Relaxed structures from a DFT study of interstitial As in SnO (P4/nmm)

They can include metastable forms and reference structures, such as a clean host or a free molecule. Learned potentials proposed many of the starting structures, and made any amorphous part.

A periodic cell (AsO24Sn24, charge -3), relaxed in HSE06:
49
Lattice="7.5891 -3.7946 4.7668 3.7946 7.5891 -4.7668 -3.7946 7.5891 4.7668" pbc="T T T"
Sn 2.808 2.927 -1.24
Sn 2.883 10.475 -1.207
Sn 6.672 6.044 -1.066
Sn 2.923 6.515 -1.094
O 0.737 3.071 -0.203
O 2.92 8.433 -0.153
O 4.73 2.717 -0.112
O 0.766 14.204 -0.117
O 1.122 10.452 0.016
O 8.745 2.79 0.104
O 2.853 4.636 0.132
O 4.863 6.456 0.101
O 1.051 6.585 0.085
O 4.532 10.499 0.123
O 8.427 6.625 0.205
O 6.733 4.315 0.59
Sn 0.704 1.016 0.926
Sn 1.121 8.53 1.145
Sn 0.984 12.41 1.073
Sn 5.229 1.042 1.233
Sn 0.872 4.715 1.15
Sn 4.708 8.561 1.185
Sn 4.698 4.569 1.298
Sn 8.709 4.645 1.29
As 2.935 0.557 2.298
Sn 6.566 10.442 3.495
Sn 6.42 -0.805 3.558
Sn 6.677 2.906 3.632
Sn 2.834 6.569 3.551
Sn -0.929 6.808 3.563
Sn 2.924 10.492 3.649
Sn 2.749 2.926 3.683
Sn 6.738 6.531 3.66
O 6.48 -2.783 4.341
O -1.463 8.681 4.299
O 3.136 8.503 4.459
O 4.787 6.484 4.639
O 6.461 1.063 4.731
O 4.763 3.051 4.671
O -0.93 4.957 4.693
O 0.998 6.929 4.69
O 6.656 8.349 4.745
O 6.819 4.798 4.931
O 2.727 4.918 4.975
O 2.792 1.376 5.18
Sn 4.819 8.451 5.842
Sn 4.708 4.775 5.91
Sn 0.841 4.888 5.946
Sn 4.68 1.008 5.974

A periodic cell (AsO24Sn24, charge +1), relaxed in DD-RSH-CAM:
49
Lattice="7.5891 -3.7946 4.7668 3.7946 7.5891 -4.7668 -3.7946 7.5891 4.7668" pbc="T T T"
Sn 2.854 2.928 -1.259
Sn 2.888 10.421 -1.195
Sn 2.885 6.657 -1.066
Sn 6.626 6.667 -0.336
O 4.74 2.952 -0.154
O 0.95 10.41 -0.213
O 0.93 2.843 0.017
O 8.561 2.957 0.048
O 2.803 4.747 -0.009
O 0.984 6.696 0.002
O 2.883 8.584 0.006
O 4.705 10.503 0.112
O 6.652 4.757 0.331
O 4.686 6.627 0.289
O 8.578 6.686 0.288
O 6.599 8.582 0.333
Sn 1.049 0.926 0.949
Sn 4.789 1.008 1.034
Sn 0.932 12.356 0.997
Sn 0.971 4.78 1.128
Sn 0.93 8.618 1.052
Sn 4.609 4.612 1.237
Sn 8.669 4.659 1.326
Sn 4.584 8.682 1.315
As 2.845 -0.903 2.013
Sn -0.917 6.711 3.466
Sn 2.89 6.688 3.536
Sn 6.65 2.868 3.619
Sn 6.591 6.632 3.571
Sn 6.565 10.511 3.575
Sn 2.88 10.57 3.646
Sn 6.622 -0.923 3.73
Sn 2.804 2.825 3.743
O -0.924 4.748 4.539
O -2.901 6.678 4.527
O 1.024 6.723 4.562
O -0.925 8.628 4.558
O 2.941 8.621 4.6
O 6.532 8.573 4.573
O 2.79 4.756 4.747
O 6.617 4.768 4.745
O 4.72 6.622 4.743
O 6.688 -2.826 4.847
O 6.663 0.996 4.791
O 4.727 2.85 4.771
Sn 0.894 4.876 5.727
Sn 4.743 8.562 5.806
Sn 4.732 4.793 5.873
Sn 4.871 1.103 6.036

A periodic cell (AsO24Sn24, net moment 1 μB), relaxed in DD-RSH-CAM:
49
Lattice="7.5891 -3.7946 4.7668 3.7946 7.5891 -4.7668 -3.7946 7.5891 4.7668" pbc="T T T"
Sn 2.848 2.914 -1.255
Sn 2.871 10.447 -1.205
Sn 2.902 6.66 -1.071
Sn 6.634 6.67 -0.329
O 0.935 10.408 -0.176
O 0.914 2.903 -0.081
O 4.744 2.961 -0.136
O 8.561 2.933 0.03
O 2.824 4.745 -0.013
O 0.983 6.677 -0.014
O 2.865 8.581 -0.015
O 4.715 10.454 0.017
O 4.694 6.637 0.3
O 8.578 6.701 0.311
O 6.665 4.762 0.35
O 6.614 8.582 0.358
Sn 0.996 0.977 1.011
Sn 0.932 8.605 1.049
Sn 0.948 12.377 1.045
Sn 4.78 0.995 1.064
Sn 0.965 4.761 1.096
Sn 4.61 4.611 1.251
Sn 8.699 4.658 1.293
Sn 4.584 8.702 1.292
As 2.856 -0.9 2.023
Sn -0.929 6.706 3.544
Sn 2.875 6.678 3.528
Sn 6.64 2.865 3.621
Sn 6.606 6.644 3.587
Sn 6.589 10.494 3.564
Sn 2.871 10.57 3.648
Sn 6.592 -0.9 3.68
Sn 2.822 2.794 3.698
O -0.925 4.746 4.598
O -2.907 6.682 4.583
O 1.039 6.712 4.602
O -0.935 8.645 4.61
O 2.937 8.619 4.591
O 6.539 8.555 4.598
O 6.626 -2.808 4.732
O 2.844 4.736 4.659
O 4.719 6.629 4.728
O 6.649 1.014 4.791
O 4.736 2.846 4.776
O 6.61 4.764 4.75
Sn 0.942 4.838 5.793
Sn 4.707 4.786 5.849
Sn 4.738 8.558 5.796
Sn 4.876 1.109 6.055

A periodic cell (AsO24Sn24, charge -1), relaxed in DD-RSH-CAM:
49
Lattice="7.5891 -3.7946 4.7668 3.7946 7.5891 -4.7668 -3.7946 7.5891 4.7668" pbc="T T T"
Sn 2.843 2.911 -1.256
Sn 2.848 10.457 -1.208
Sn 2.903 6.661 -1.075
Sn 6.651 6.681 -0.324
O 0.904 2.967 -0.169
O 4.753 2.965 -0.129
O 0.921 10.395 -0.125
O 4.716 10.393 -0.073
O 8.558 2.922 0.016
O 2.839 4.75 -0.012
O 0.974 6.668 -0.03
O 2.839 8.561 -0.019
O 4.703 6.643 0.297
O 8.592 6.717 0.328
O 6.682 4.768 0.358
O 6.626 8.588 0.382
Sn 0.994 0.983 1.101
Sn 4.768 0.967 1.104
Sn 0.953 4.746 1.059
Sn 0.925 8.596 1.061
Sn 0.984 12.419 1.119
Sn 4.622 4.614 1.241
Sn 8.727 4.67 1.256
Sn 4.593 8.719 1.264
As 2.863 -0.879 2.079
Sn 2.871 6.669 3.517
Sn 6.606 10.481 3.548
Sn 6.586 -0.895 3.632
Sn 6.63 2.862 3.605
Sn -0.937 6.701 3.595
Sn 6.622 6.66 3.617
Sn 2.821 2.783 3.66
Sn 2.87 10.561 3.653
O 6.568 -2.796 4.632
O -0.933 4.735 4.644
O 2.9 4.72 4.569
O -2.915 6.684 4.625
O 1.059 6.703 4.626
O 6.537 8.546 4.628
O 2.939 8.619 4.576
O -0.944 8.667 4.643
O 4.713 6.635 4.726
O 6.633 1.028 4.781
O 4.74 2.831 4.764
O 6.602 4.749 4.754
Sn 4.677 4.77 5.809
Sn 4.73 8.564 5.785
Sn 0.947 4.836 5.876
Sn 4.874 1.11 6.064

A periodic cell (AsO24Sn24, charge -3), relaxed in DD-RSH-CAM:
49
Lattice="7.5891 -3.7946 4.7668 3.7946 7.5891 -4.7668 -3.7946 7.5891 4.7668" pbc="T T T"
Sn 2.807 2.914 -1.215
Sn 2.882 10.473 -1.188
Sn 6.669 6.039 -1.065
Sn 2.921 6.524 -1.079
O 0.73 3.069 -0.183
O 4.734 2.705 -0.103
O 2.918 8.435 -0.142
O 0.761 14.197 -0.106
O 1.117 10.449 0.008
O 8.744 2.787 0.102
O 2.85 4.631 0.125
O 4.86 6.446 0.084
O 1.05 6.587 0.078
O 4.534 10.503 0.116
O 8.434 6.623 0.187
O 6.73 4.329 0.552
Sn 0.698 1.017 0.913
Sn 0.876 4.723 1.134
Sn 1.111 8.527 1.125
Sn 0.979 12.402 1.058
Sn 5.237 1.028 1.227
Sn 4.719 8.576 1.164
Sn 4.695 4.572 1.271
Sn 8.691 4.639 1.275
As 2.926 0.572 2.301
Sn 6.57 10.45 3.516
Sn 6.43 -0.809 3.578
Sn 6.668 2.903 3.638
Sn 2.836 6.575 3.573
Sn -0.932 6.806 3.593
Sn 2.76 2.946 3.701
Sn 6.734 6.537 3.669
Sn 2.919 10.472 3.659
O -1.474 8.675 4.31
O 6.496 -2.786 4.357
O 3.133 8.503 4.481
O 4.791 6.489 4.644
O 6.461 1.067 4.724
O 4.77 3.062 4.667
O -0.932 4.955 4.711
O 1.003 6.922 4.701
O 6.655 8.345 4.746
O 6.818 4.801 4.913
O 2.733 4.916 4.971
O 2.799 1.398 5.174
Sn 4.832 8.454 5.832
Sn 4.679 1.001 5.949
Sn 4.715 4.779 5.892
Sn 0.846 4.877 5.934
